Relaxed structures: HfTiNbN3

Shear strain was applied to HfTiNbN3 between [010] and [100]. The strain is the decrease of the right angle between them, in hundredths of a radian. Indices refer to the conventional cell of the ordered crystal (Imm2). Only the atoms relaxed in the strained cells.

HfTiNbN3 (Imm2), +1.5% shear strain between [010] and [100], relaxed in PBEsol (VASP):
{"group": "C2", "cell": {"a": 5.302, "b": 9.32, "c": 3.086, "beta": 124.73}, "sites": [["Hf", "2b", 0, 0.8319, 0.5], ["N", "2a", 0, 0.3402, 0], ["N", "2a", 0, 0.6636, 0], ["N", "2a", 0, 0.9953, 0], ["Nb", "2b", 0, 0.1614, 0.5], ["Ti", "2b", 0, 0.5075, 0.5]]}

HfTiNbN3 (Imm2), +3% shear strain between [010] and [100], relaxed in PBEsol (VASP):
{"group": "C2", "cell": {"a": 5.264, "b": 9.32, "c": 3.086, "beta": 124.15}, "sites": [["Hf", "2b", 0, 0.8319, 0.5], ["N", "2a", 0, 0.3402, 0], ["N", "2a", 0, 0.6636, 0], ["N", "2a", 0, 0.9953, 0], ["Nb", "2b", 0, 0.1614, 0.5], ["Ti", "2b", 0, 0.5075, 0.5]]}

HfTiNbN3 (Imm2), +4.5% shear strain between [010] and [100], relaxed in PBEsol (VASP):
{"group": "C2", "cell": {"a": 5.227, "b": 9.32, "c": 3.086, "beta": 123.57}, "sites": [["Hf", "2a", 0, 0.8319, 0], ["N", "2b", 0, 0.3402, 0.5], ["N", "2b", 0, 0.6636, 0.5], ["N", "2b", 0, 0.9953, 0.5], ["Nb", "2a", 0, 0.1614, 0], ["Ti", "2a", 0, 0.5076, 0]]}
